Relaxed structures: HfO2

In HfO2, a fraction x of the Hf atoms was replaced by Ti. Every composition used one cell of 12 atoms with 4 of these sites, and the atoms and the lattice relaxed.

HfTiO4 (I41/a), unstable to distortion according to a learned potential, relaxed in PBE (VASP):
{"group": "I4_1/a", "origin": 2, "cell": {"a": 4.972, "c": 10.485}, "sites": [["Hf", "4b", 0, 0.25, 0.625], ["O", "16f", 0.186, 0.0189, 0.789], ["Ti", "4a", 0, 0.25, 0.125]]}

HfTi3O8 (I-42m), unstable to distortion according to a learned potential, relaxed in PBE (VASP):
{"group": "I-42m", "cell": {"a": 4.879, "c": 10.537}, "sites": [["Hf", "2b", 0, 0, 0.5], ["O", "8i", 0.2177, 0.2177, 0.3301], ["O", "8i", 0.2315, 0.2315, 0.0871], ["Ti", "2a", 0, 0, 0], ["Ti", "4d", 0, 0.5, 0.25]]}
